Relaxed structures: Y4Sb3S

Biaxial strain was applied to Y4Sb3S in the (100) plane. Positive strain is tensile. Indices refer to the conventional cell of the ordered crystal (Pmm2). On the hexagonal axes of the simpler crystal in which S and Sb aren't told apart, (100) is of the type {11-20}. The atoms and the rest of the lattice relaxed, so that the only stress is the imposed one.

Y4Sb3S (Pmm2), +0.5% biaxial strain in the (100) plane, relaxed in r2SCAN (VASP):
{"group": "Pmm2", "cell": {"a": 4.245, "b": 7.328, "c": 7.419}, "sites": [["S", "1d", 0.5, 0.5, 0.1624], ["Sb", "1a", 0, 0, 0.3252], ["Sb", "1b", 0, 0.5, 0.662], ["Sb", "1c", 0.5, 0, 0.8282], ["Y", "2g", 0, 0.2562, 0.0007], ["Y", "2h", 0.5, 0.2532, 0.4865]]}

Y4Sb3S (Pmm2), +0.5% biaxial strain in the (100) plane, relaxed in PBEsol (VASP):
{"group": "Pmm2", "cell": {"a": 4.17, "b": 7.266, "c": 7.305}, "sites": [["S", "1d", 0.5, 0.5, 0.162], ["Sb", "1a", 0, 0, 0.3259], ["Sb", "1b", 0, 0.5, 0.6631], ["Sb", "1c", 0.5, 0, 0.8267], ["Y", "2g", 0, 0.2578, 0.0025], ["Y", "2h", 0.5, 0.2545, 0.4847]]}

Y4Sb3S (Pmm2), +1% biaxial strain in the (100) plane, relaxed in r2SCAN (VASP):
{"group": "Pmm2", "cell": {"a": 4.228, "b": 7.365, "c": 7.455}, "sites": [["S", "1d", 0.5, 0.5, 0.1625], ["Sb", "1a", 0, 0, 0.324], ["Sb", "1b", 0, 0.5, 0.6629], ["Sb", "1c", 0.5, 0, 0.8276], ["Y", "2g", 0, 0.2562, 0.0007], ["Y", "2h", 0.5, 0.253, 0.4869]]}

Y4Sb3S (Pmm2), +1% biaxial strain in the (100) plane, relaxed in PBEsol (VASP):
{"group": "Pmm2", "cell": {"a": 4.151, "b": 7.302, "c": 7.341}, "sites": [["S", "1d", 0.5, 0.5, 0.1625], ["Sb", "1a", 0, 0, 0.3245], ["Sb", "1b", 0, 0.5, 0.6642], ["Sb", "1c", 0.5, 0, 0.8259], ["Y", "2g", 0, 0.2579, 0.0024], ["Y", "2h", 0.5, 0.2544, 0.4851]]}

Y4Sb3S (Pmm2), +1.5% biaxial strain in the (100) plane, relaxed in r2SCAN (VASP):
{"group": "Pmm2", "cell": {"a": 4.212, "b": 7.401, "c": 7.492}, "sites": [["S", "1d", 0.5, 0.5, 0.1625], ["Sb", "1a", 0, 0, 0.323], ["Sb", "1b", 0, 0.5, 0.6637], ["Sb", "1c", 0.5, 0, 0.827], ["Y", "2g", 0, 0.2563, 0.0006], ["Y", "2h", 0.5, 0.2528, 0.4874]]}

Y4Sb3S (Pmm2), +1.5% biaxial strain in the (100) plane, relaxed in PBEsol (VASP):
{"group": "Pmm2", "cell": {"a": 4.132, "b": 7.338, "c": 7.378}, "sites": [["S", "1d", 0.5, 0.5, 0.1628], ["Sb", "1a", 0, 0, 0.3232], ["Sb", "1b", 0, 0.5, 0.6652], ["Sb", "1c", 0.5, 0, 0.8252], ["Y", "2g", 0, 0.258, 0.0024], ["Y", "2h", 0.5, 0.2542, 0.4855]]}

Y4Sb3S (Pmm2), +1.5% biaxial strain in the (100) plane, other dimensions held, relaxed in r2SCAN (VASP):
{"group": "Pmm2", "cell": {"a": 4.262, "b": 7.401, "c": 7.492}, "sites": [["S", "1d", 0.5, 0.5, 0.1625], ["Sb", "1a", 0, 0, 0.3243], ["Sb", "1b", 0, 0.5, 0.6624], ["Sb", "1c", 0.5, 0, 0.8281], ["Y", "2g", 0, 0.2557, 0.0003], ["Y", "2h", 0.5, 0.2528, 0.4872]]}

Y4Sb3S (Pmm2), +1.5% biaxial strain in the (100) plane, other dimensions held, relaxed in PBEsol (VASP):
{"group": "Pmm2", "cell": {"a": 4.189, "b": 7.338, "c": 7.378}, "sites": [["S", "1d", 0.5, 0.5, 0.1624], ["Sb", "1a", 0, 0, 0.3249], ["Sb", "1b", 0, 0.5, 0.6635], ["Sb", "1c", 0.5, 0, 0.8267], ["Y", "2g", 0, 0.2574, 0.002], ["Y", "2h", 0.5, 0.2541, 0.4854]]}
